Orthorhombic AlInGa2Sb4 from first principles

This crystal was built from InGaSb2 (C222; itself made from InSb by substitution) by making a 2 + 2 superlattice of In and Al (010) planes ({110} on the underlying tetragonal axes).

How was it computed?
We optimised the atoms and lattice with plane-wave r2SCAN in VASP, keeping the symmetry. For comparison we relaxed it with PBEsol (GPAW) and the machine-learned potential PET-OMat-S.

Computing times, on virtual CPUs of a shared Intel Xeon server
Method | k-points | One run
r2SCAN (VASP) | 10×4×2 | not given
r2SCAN (GPAW) | 10×4×2 | 50 min on 8 CPUs
PBEsol (GPAW) | 10×4×2 | 5.8 min on 8 CPUs
PET-OMat-S | n/a | under 1 s on 1 CPU
One run is the wall time to compute the 16-atom cell from scratch, at fixed geometry with those k-points, plus any analysis of its bands, orbitals and charges, which differs between methods.

The density of states is a broadened average over interpolated bands, and can be 20% or more from the value at the Fermi level itself.

Where are the atoms?
The crystal is orthorhombic (P2221). Its primitive cell in extended XYZ format, in Å:
16
Lattice="0 -3.2051 0 -7.8201 0 0 0 0 -15.6514" pbc="T T T"
Ga 0 -1.603 -15.577
Ga 0 -1.603 -7.908
Ga 0 0 -3.831
Ga 0 0 -11.813
Al -3.91 0 -15.629
Al -3.91 -1.603 -11.761
In -3.91 0 -7.838
In -3.91 -1.603 -3.901
Sb -5.813 -0.801 -13.695
Sb -6.029 -0.801 -5.869
Sb -5.909 -2.446 -1.805
Sb -5.909 -2.362 -9.933
Sb -2.007 -2.404 -13.695
Sb -1.791 -2.404 -5.869
Sb -1.911 -0.759 -1.805
Sb -1.911 -0.843 -9.933

What does the calculation predict?
Formation energy (eV/atom): r2SCAN gives 0.062, PBEsol gives 0.014, PET-OMat-S gives 0.040
Volume per atom (Å³): r2SCAN gives 24.52, PBEsol gives 23.68, PET-OMat-S gives 25.13
Density of states within 0.4 eV of E_F (states/eV per atom): r2SCAN gives 0.38, PBEsol gives 0.41

It has no band gap in r2SCAN.

What is known of its stability?
At 0 K, PET-OMat-S finds almost no stiffness against one strain. In r2SCAN it is unstable against its elements.